Relaxed structures: Hf4TiS10

In Hf4TiS10, one Ti atom in 4 was replaced by Nb or Sb. All runs used one cell of 60 atoms, in which the atoms and the lattice relaxed.

Hf4TiS10 (P-3m1), relaxed in r2SCAN+D3(BJ):
{"group": "P-3m1", "cell": {"a": 3.594, "c": 29.163}, "sites": [["Hf", "2c", 0, 0, 0.1965], ["Hf", "2c", 0, 0, 0.3988], ["S", "2d", "1/3", "2/3", 0.1467], ["S", "2d", "1/3", "2/3", 0.3491], ["S", "2d", "1/3", "2/3", 0.5514], ["S", "2d", "1/3", "2/3", 0.7538], ["S", "2d", "1/3", "2/3", 0.9546], ["Ti", "1a", 0, 0, 0]]}

Hf4TiS10 (P-3m1), relaxed in rVV10:
{"group": "P-3m1", "cell": {"a": 3.633, "c": 29.056}, "sites": [["Hf", "2c", 0, 0, 0.1967], ["Hf", "2c", 0, 0, 0.3989], ["S", "2d", "1/3", "2/3", 0.0461], ["S", "2d", "1/3", "2/3", 0.2473], ["S", "2d", "1/3", "2/3", 0.4495], ["S", "2d", "1/3", "2/3", 0.6517], ["S", "2d", "1/3", "2/3", 0.8538], ["Ti", "1a", 0, 0, 0]]}

Hf4TiS10 (P-3m1), relaxed in r2SCAN+D3(BJ)-ATM:
{"group": "P-3m1", "cell": {"a": 3.599, "c": 29.361}, "sites": [["Hf", "2c", 0, 0, 0.1965], ["Hf", "2c", 0, 0, 0.3988], ["S", "2d", "1/3", "2/3", 0.0451], ["S", "2d", "1/3", "2/3", 0.2459], ["S", "2d", "1/3", "2/3", 0.4482], ["S", "2d", "1/3", "2/3", 0.6506], ["S", "2d", "1/3", "2/3", 0.8529], ["Ti", "1a", 0, 0, 0]]}

Nb substituting for Ti in Hf4TiS10 (P-3m1), 1 in 4, spin-polarized, relaxed in r2SCAN+D3(BJ):
{"group": "P-3m1", "cell": {"a": 7.186, "c": 29.185}, "sites": [["Hf", "2c", 0, 0, 0.197], ["Hf", "2c", 0, 0, 0.399], ["Hf", "6i", 0, 0.5, 0.399], ["Hf", "6i", 0, 0.5, 0.803], ["Nb", "1a", 0, 0, 0], ["S", "2d", "1/3", "2/3", 0.1473], ["S", "2d", "1/3", "2/3", 0.3493], ["S", "2d", "1/3", "2/3", 0.5513], ["S", "2d", "1/3", "2/3", 0.7532], ["S", "2d", "1/3", "2/3", 0.9545], ["S", "6i", 0.1666, 0.3333, 0.2467], ["S", "6i", 0.1667, 0.3333, 0.6507], ["S", "6i", 0.1667, 0.3333, 0.4487], ["S", "6i", 0.1667, 0.3334, 0.8527], ["S", "6i", 0.1682, 0.3364, 0.0467], ["Ti", "3e", 0, 0.5, 0]]}

Nb substituting for Ti in Hf4TiS10 (P-3m1), 1 in 4, spin-polarized, relaxed in rVV10:
{"group": "P-3m1", "cell": {"a": 7.264, "c": 29.131}, "sites": [["Hf", "2c", 0, 0, 0.1972], ["Hf", "2c", 0, 0, 0.3991], ["Hf", "6i", 0, 0.5, 0.3991], ["Hf", "6i", 0, 0.5, 0.8027], ["Nb", "1a", 0, 0, 0], ["S", "2d", "1/3", "2/3", 0.1468], ["S", "2d", "1/3", "2/3", 0.3486], ["S", "2d", "1/3", "2/3", 0.5505], ["S", "2d", "1/3", "2/3", 0.7523], ["S", "2d", "1/3", "2/3", 0.9539], ["S", "6i", 0.1666, 0.3333, 0.2477], ["S", "6i", 0.1667, 0.3333, 0.6514], ["S", "6i", 0.1667, 0.3333, 0.4495], ["S", "6i", 0.1667, 0.3334, 0.8532], ["S", "6i", 0.1681, 0.3361, 0.0474], ["Ti", "3e", 0, 0.5, 0]]}

Nb substituting for Ti in Hf4TiS10 (P-3m1), 1 in 4, spin-polarized, relaxed in r2SCAN+D3(BJ)-ATM:
{"group": "P-3m1", "cell": {"a": 7.195, "c": 29.418}, "sites": [["Hf", "2c", 0, 0, 0.197], ["Hf", "2c", 0, 0, 0.399], ["Hf", "6i", 0, 0.5, 0.399], ["Hf", "6i", 0, 0.5, 0.803], ["Nb", "1a", 0, 0, 0], ["S", "2d", "1/3", "2/3", 0.1478], ["S", "2d", "1/3", "2/3", 0.3497], ["S", "2d", "1/3", "2/3", 0.5517], ["S", "2d", "1/3", "2/3", 0.7536], ["S", "2d", "1/3", "2/3", 0.9549], ["S", "6i", 0.1666, 0.3333, 0.2463], ["S", "6i", 0.1667, 0.3333, 0.6503], ["S", "6i", 0.1667, 0.3333, 0.4483], ["S", "6i", 0.1667, 0.3334, 0.8523], ["S", "6i", 0.1682, 0.3363, 0.0463], ["Ti", "3e", 0, 0.5, 0]]}

Sb substituting for Ti in Hf4TiS10 (P-3m1), 1 in 4, spin-polarized, relaxed in r2SCAN+D3(BJ):
{"group": "P-3m1", "cell": {"a": 7.222, "c": 29.204}, "sites": [["Hf", "2c", 0, 0, 0.1975], ["Hf", "2c", 0, 0, 0.3992], ["Hf", "6i", 0, 0.5, 0.3992], ["Hf", "6i", 0.0002, 0.5001, 0.8024], ["S", "2d", "1/3", "2/3", 0.1481], ["S", "2d", "1/3", "2/3", 0.3498], ["S", "2d", "1/3", "2/3", 0.5514], ["S", "2d", "1/3", "2/3", 0.753], ["S", "2d", "1/3", "2/3", 0.9544], ["S", "6i", 0.1667, 0.3333, 0.6502], ["S", "6i", "1/6", "1/3", 0.4486], ["S", "6i", 0.1667, 0.3333, 0.247], ["S", "6i", 0.1667, 0.3335, 0.8519], ["S", "6i", 0.1732, 0.3464, 0.0468], ["Sb", "1a", 0, 0, 0], ["Ti", "3e", 0, 0.5, 0]]}

Sb substituting for Ti in Hf4TiS10 (P-3m1), 1 in 4, spin-polarized, relaxed in rVV10:
{"group": "P-3m1", "cell": {"a": 7.307, "c": 29.075}, "sites": [["Hf", "2c", 0, 0, 0.1975], ["Hf", "2c", 0, 0, 0.3992], ["Hf", "6i", 0, 0.5, 0.3992], ["Hf", "6i", 0.0002, 0.5001, 0.8023], ["S", "2d", "1/3", "2/3", 0.1475], ["S", "2d", "1/3", "2/3", 0.349], ["S", "2d", "1/3", "2/3", 0.5506], ["S", "2d", "1/3", "2/3", 0.7521], ["S", "2d", "1/3", "2/3", 0.9535], ["S", "6i", 0.1666, 0.3332, 0.2478], ["S", "6i", 0.1667, 0.3333, 0.651], ["S", "6i", 0.1667, 0.3333, 0.4494], ["S", "6i", 0.1668, 0.3336, 0.8526], ["S", "6i", 0.1754, 0.3509, 0.0478], ["Sb", "1a", 0, 0, 0], ["Ti", "3e", 0, 0.5, 0]]}

Sb substituting for Ti in Hf4TiS10 (P-3m1), 1 in 4, spin-polarized, relaxed in r2SCAN+D3(BJ)-ATM:
{"group": "P-3m1", "cell": {"a": 7.231, "c": 29.412}, "sites": [["Hf", "2c", 0, 0, 0.1976], ["Hf", "2c", 0, 0, 0.3992], ["Hf", "6i", 0, 0.5, 0.3992], ["Hf", "6i", 0.0002, 0.5001, 0.8024], ["S", "2d", "1/3", "2/3", 0.1485], ["S", "2d", "1/3", "2/3", 0.3501], ["S", "2d", "1/3", "2/3", 0.5517], ["S", "2d", "1/3", "2/3", 0.7533], ["S", "2d", "1/3", "2/3", 0.9547], ["S", "6i", 0.1667, 0.3333, 0.6499], ["S", "6i", "1/6", 0.3333, 0.4483], ["S", "6i", 0.1667, 0.3333, 0.2467], ["S", "6i", 0.1667, 0.3335, 0.8515], ["S", "6i", 0.1732, 0.3464, 0.0464], ["Sb", "1a", 0, 0, 0], ["Ti", "3e", 0, 0.5, 0]]}
